Relaxed structures: Pt5SSe9

One point defect at a time was put into Pt5SSe9: Se vacancy (site 2 of 9); Se vacancy (site 9 of 9). The perfect cell has 60 atoms. Its lattice was held, and the atoms relaxed.

A neutral Se vacancy (site 2 of 9) in Pt5SSe9 (P3m1), 60-atom cell, relaxed in r2SCAN+D3(BJ):
{"group": "P3m1", "cell": {"a": 7.419, "c": 26.133}, "sites": [["Pt", "1c", "2/3", "1/3", 0.0034], ["Pt", "1c", "2/3", "1/3", 0.2003], ["Pt", "1c", "2/3", "1/3", 0.3929], ["Pt", "1c", "2/3", "1/3", 0.5979], ["Pt", "1c", "2/3", "1/3", 0.8039], ["Pt", "3d", 0.1666, 0.3332, 0.8028], ["Pt", "3d", 0.1667, 0.3334, 0.5979], ["Pt", "3d", 0.1667, 0.3334, 0.2014], ["Pt", "3d", 0.1667, 0.3335, 0.3929], ["Pt", "3d", 0.1683, 0.3366, 0.005], ["S", "1a", 0, 0, 0.348], ["S", "3d", 0, 0.5, 0.3482], ["Se", "1a", 0, 0, 0.1515], ["Se", "1a", 0, 0, 0.5479], ["Se", "1a", 0, 0, 0.7528], ["Se", "1b", "1/3", "2/3", 0.0561], ["Se", "1b", "1/3", "2/3", 0.2516], ["Se", "1b", "1/3", "2/3", 0.4422], ["Se", "1b", "1/3", "2/3", 0.6481], ["Se", "1b", "1/3", "2/3", 0.8526], ["Se", "3d", 0.0001, 0.5001, 0.5478], ["Se", "3d", 0.0021, 0.5011, 0.9538], ["Se", "3d", 0.0033, 0.5016, 0.1509], ["Se", "3d", 0.329, 0.1645, 0.0518], ["Se", "3d", 0.3304, 0.1652, 0.8535], ["Se", "3d", 0.3332, 0.1666, 0.4421], ["Se", "3d", 0.3334, 0.1667, 0.648], ["Se", "3d", 0.3346, 0.1673, 0.2509], ["Se", "3d", 0.501, 0.002, 0.7532]]}

A neutral Se vacancy (site 2 of 9) in Pt5SSe9 (P3m1), 60-atom cell, relaxed in rVV10:
{"group": "P3m1", "cell": {"a": 7.608, "c": 25.733}, "sites": [["Pt", "1c", "2/3", "1/3", 0.0016], ["Pt", "1c", "2/3", "1/3", 0.2018], ["Pt", "1c", "2/3", "1/3", 0.3947], ["Pt", "1c", "2/3", "1/3", 0.5978], ["Pt", "1c", "2/3", "1/3", 0.8018], ["Pt", "3d", 0.1666, 0.3332, 0.8011], ["Pt", "3d", 0.1667, 0.3334, 0.2028], ["Pt", "3d", 0.1667, 0.3335, 0.5978], ["Pt", "3d", 0.1668, 0.3336, 0.3948], ["Pt", "3d", 0.1678, 0.3355, 0.0032], ["S", "1a", 0, 0, 0.3484], ["S", "3d", 0.0003, 0.5001, 0.3487], ["Se", "1a", 0, 0, 0.1511], ["Se", "1a", 0, 0, 0.5463], ["Se", "1a", 0, 0, 0.7496], ["Se", "1b", "1/3", "2/3", 0.0567], ["Se", "1b", "1/3", "2/3", 0.2545], ["Se", "1b", "1/3", "2/3", 0.4456], ["Se", "1b", "1/3", "2/3", 0.6496], ["Se", "1b", "1/3", "2/3", 0.8525], ["Se", "3d", 0.0002, 0.5001, 0.5461], ["Se", "3d", 0.0026, 0.5013, 0.9507], ["Se", "3d", 0.0036, 0.5018, 0.1506], ["Se", "3d", 0.3281, 0.1641, 0.0514], ["Se", "3d", 0.3312, 0.1656, 0.8534], ["Se", "3d", 0.3333, 0.1666, 0.4454], ["Se", "3d", 0.3335, 0.1667, 0.6495], ["Se", "3d", 0.3341, 0.167, 0.2538], ["Se", "3d", 0.5008, 0.0015, 0.7499]]}

A neutral Se vacancy (site 9 of 9) in Pt5SSe9 (P3m1), 60-atom cell, relaxed in r2SCAN+D3(BJ):
{"group": "P3m1", "cell": {"a": 7.419, "c": 26.133}, "sites": [["Pt", "1c", "2/3", "1/3", 0.0059], ["Pt", "1c", "2/3", "1/3", 0.2048], ["Pt", "1c", "2/3", "1/3", 0.3912], ["Pt", "1c", "2/3", "1/3", 0.5959], ["Pt", "1c", "2/3", "1/3", 0.8006], ["Pt", "3d", 0.1666, 0.3333, 0.0048], ["Pt", "3d", 0.1667, 0.3334, 0.8007], ["Pt", "3d", 0.1667, 0.3334, 0.5959], ["Pt", "3d", 0.1667, 0.3335, 0.3923], ["Pt", "3d", 0.1678, 0.3356, 0.2062], ["S", "1a", 0, 0, 0.3476], ["S", "3d", 0.0035, 0.5018, 0.347], ["Se", "1a", 0, 0, 0.5457], ["Se", "1a", 0, 0, 0.7507], ["Se", "1a", 0, 0, 0.9548], ["Se", "1b", "1/3", "2/3", 0.0546], ["Se", "1b", "1/3", "2/3", 0.2563], ["Se", "1b", "1/3", "2/3", 0.4417], ["Se", "1b", "1/3", "2/3", 0.646], ["Se", "1b", "1/3", "2/3", 0.8508], ["Se", "3d", 0, 0.5, 0.5459], ["Se", "3d", 0.0001, 0.5, 0.7506], ["Se", "3d", 0.0016, 0.5008, 0.1551], ["Se", "3d", 0.329, 0.1645, 0.2532], ["Se", "3d", 0.3305, 0.1653, 0.0556], ["Se", "3d", 0.3333, 0.1666, 0.646], ["Se", "3d", 0.3334, 0.1667, 0.8507], ["Se", "3d", 0.3344, 0.1672, 0.4411], ["Se", "3d", 0.501, 0.002, 0.9553]]}

A neutral Se vacancy (site 9 of 9) in Pt5SSe9 (P3m1), 60-atom cell, relaxed in rVV10:
{"group": "P3m1", "cell": {"a": 7.608, "c": 25.733}, "sites": [["Pt", "1c", "2/3", "1/3", 0.0038], ["Pt", "1c", "2/3", "1/3", 0.2034], ["Pt", "1c", "2/3", "1/3", 0.3934], ["Pt", "1c", "2/3", "1/3", 0.597], ["Pt", "1c", "2/3", "1/3", 0.8], ["Pt", "3d", 0.1666, 0.3333, 0.0031], ["Pt", "3d", 0.1667, 0.3335, 0.8001], ["Pt", "3d", 0.1668, 0.3335, 0.5971], ["Pt", "3d", 0.1668, 0.3335, 0.3945], ["Pt", "3d", 0.1673, 0.3347, 0.2048], ["S", "1a", 0, 0, 0.3484], ["S", "3d", 0.0043, 0.5022, 0.3479], ["Se", "1a", 0, 0, 0.5452], ["Se", "1a", 0, 0, 0.7486], ["Se", "1a", 0, 0, 0.9517], ["Se", "1b", "1/3", "2/3", 0.0545], ["Se", "1b", "1/3", "2/3", 0.2572], ["Se", "1b", "1/3", "2/3", 0.4456], ["Se", "1b", "1/3", "2/3", 0.6488], ["Se", "1b", "1/3", "2/3", 0.8518], ["Se", "3d", 0.0002, 0.5001, 0.7484], ["Se", "3d", 0.0002, 0.5001, 0.5454], ["Se", "3d", 0.002, 0.501, 0.1524], ["Se", "3d", 0.3281, 0.1641, 0.2532], ["Se", "3d", 0.3313, 0.1656, 0.0555], ["Se", "3d", 0.3333, 0.1667, 0.6487], ["Se", "3d", 0.3335, 0.1668, 0.8517], ["Se", "3d", 0.334, 0.167, 0.4447], ["Se", "3d", 0.5007, 0.0015, 0.9519]]}
